Pb2HfZrO6 (P1)

This crystal was built from PbZrO3 (Cm) by replacing 50% of the Zr by Hf in an ordered pattern.

How was it computed?
PBEsol: plane-wave DFT (our DFT code), gave the structure
G0W0@r2SCAN: many-body GW (VASP), at the PBEsol geometry
SevenNet-0: machine-learned potential, relaxed for itself

Computing times, on virtual CPUs of a shared AMD EPYC server
Method | k-points | One run
PBEsol (our DFT code) | 4×4×6 | 46 s on 1 CPU
r2SCAN (our DFT code) | 4×4×6 | 48 s on 1 CPU
MS0 (VASP) | 4×4×6 | not given
RS-DDH (VASP) | 2×2×3 | not given
HSE06 (VASP) | 2×2×3 | not given
G0W0@r2SCAN (VASP) | 2×2×3 | not given
evGW0@r2SCAN (VASP) | 2×2×3 | not given
SevenNet-0 | n/a | under 1 s on 1 CPU
One run is the wall time to compute the 10-atom cell from scratch, at fixed geometry with those k-points, plus any analysis of its bands, orbitals and charges, which differs between methods. One run of RS-DDH (VASP) leaves out the run for its permittivity.

The G0W0@r2SCAN k-mesh misses a band edge, which was reached by a step of 0.25 eV along the PBEsol bands. Spin-orbit coupling is left out of the properties listed below, though the crystal holds Pb.

Where are the atoms?
The crystal is triclinic, P1 (No. 1), with a = 4.120 Å, b = 5.842 Å, c = 5.914 Å, α = 90.2°, β = 90.2°, γ = 90.0°. Its sites are O (0.461, 0.170, 0.838), (0.455, 0.723, 0.281), (0.965, 0.989, 0.573), (0.965, 0.421, 0.074), (0.462, 0.242, 0.340), (0.456, 0.691, 0.779); Hf (0.468, 0.950, 0.535); Zr (0.468, 0.467, 0.033); Pb (0.979, 0.989, 0.990), (0.980, 0.426, 0.490).

What does the calculation predict?
Band gap (eV): PBEsol gives 2.56, G0W0@r2SCAN gives 3.33
Formation energy (eV/atom): PBEsol gives −2.551, SevenNet-0 gives −2.539
Volume per atom (Å³): PBEsol gives 14.23, SevenNet-0 gives 14.80
Bulk modulus (GPa): PBEsol gives 110, SevenNet-0 gives 101

In PBEsol the gap is indirect; the valence edge is mainly O p and Pb s; the conduction edge is mainly Pb p. The self-consistent evGW0@r2SCAN in the program VASP gives a band gap of 3.41 eV.

What is known of its stability?
At 0 K, PBEsol finds no imaginary vibration at the zone centre, though r2SCAN in our DFT code finds it unstable against strain.